Cubic SrAlF6 from first principles

SrAlF6 was derived from CaAlF6 (Fm-3m) by replacing Ca by Sr.

The geometry is from r2SCAN (our DFT code, 500 eV cutoff) under symmetry constraints. Single-point runs followed with RPA@r2SCAN (VASP). Values from the hybrid HSE06 (our DFT code) and PBEsol (our DFT code) follow a separate relaxation.

Computing times, on virtual CPUs of a shared AMD EPYC server
Method | k-points | One run
r2SCAN (our DFT code) | 7×7×7 | 20 s on 1 CPU
r2SCAN (VASP) | 7×7×7 | not given
PBEsol (our DFT code) | 7×7×7 | 12 s on 1 CPU
TPSS (VASP) | 7×7×7 | not given
mBEEF (VASP) | 7×7×7 | not given
HSE06 (our DFT code) | 6×6×6 | 31 s on 4 CPUs
HSEsol (our DFT code) | 6×6×6 | 24 s on 4 CPUs
RPA@r2SCAN (VASP) | n/a | not given
One run is the wall time to compute the 8-atom cell from scratch, at fixed geometry with those k-points, plus any analysis of its bands, orbitals and charges, which differs between methods. The RPA's time for a cell covers about twenty starts of its program, on the primitive cell and several k-meshes, which count as one run.

The RPA's numerical error is about 5 meV per atom in a crystal with a clear gap and 15 in one without, or at times three times that, so it doesn't resolve smaller differences. HSE06 tends to make a metal's bands too wide and its moments too large, so a GGA is often nearer to measurement. The density of states is a broadened average over interpolated bands, and can be 20% or more from the value at the Fermi level itself.

data_SrAlF6
_symmetry_space_group_name_H-M 'Fm-3m'
_symmetry_Int_Tables_number 225
_cell_length_a 8.411
_cell_length_b 8.411
_cell_length_c 8.411
_cell_angle_alpha 90
_cell_angle_beta 90
_cell_angle_gamma 90
loop_
_atom_site_label
_atom_site_fract_x
_atom_site_fract_y
_atom_site_fract_z
F1 0 0 0.2869
Al1 0 0 0.5
Sr1 0 0 0

Property | r2SCAN | HSE06 | PBEsol | RPA@r2SCAN
Formation energy (eV/atom) | −3.377 | −3.145 | −3.166 | −3.301
Volume per atom (Å³) | 18.59 | 18.67 | 18.49 | n/a
Bulk modulus (GPa) | n/a | 50 | 51 | n/a
Density of states at E_F (states/eV per atom) | 1.67 | 1.51 | 1.63 | n/a
Shear modulus (GPa) | n/a | 10 | 16 | n/a
Highest phonon at Γ (cm⁻¹) | 593 | 580 | 576 | n/a

It has no band gap in r2SCAN, and the states at the Fermi level are mainly F p. It has none in HSE06 or HSEsol either.

At 0 K, r2SCAN finds no imaginary vibration at the zone centre, though r2SCAN in the program VASP finds a vibration that is very soft or unstable.